Relaxed structures: GaAlP2

The Al and Ga atoms of GaAlP2 were arranged in different patterns on the sites that they share. All patterns used one cell of 16 atoms with 8 of these sites, and the atoms and the lattice relaxed.

GaAlP2 (Ima2), relaxed in PBE (VASP):
{"group": "Ima2", "cell": {"a": 7.786, "b": 7.785, "c": 11.013}, "sites": [["Al", "4a", 0, 0, 0.0004], ["Al", "4b", 0.25, 0.2494, 0.2502], ["Ga", "4a", 0, 0, 0.5001], ["Ga", "4b", 0.25, 0.7499, 0.2502], ["P", "4b", 0.25, 0.0005, 0.1248], ["P", "4b", 0.25, 0.0008, 0.6255], ["P", "8c", 0.0006, 0.2494, 0.8752]]}

GaAlP2 (F-43m), relaxed in PBE (VASP):
{"group": "F-43m", "cell": {"a": 11.011}, "sites": [["Al", "16e", 0.1252, 0.1252, 0.8748], ["Ga", "16e", 0.1249, 0.1249, 0.3751], ["P", "4c", 0.25, 0.25, 0.25], ["P", "4d", 0.25, 0.25, 0.75], ["P", "24f", 0, 0, 0.2494]]}
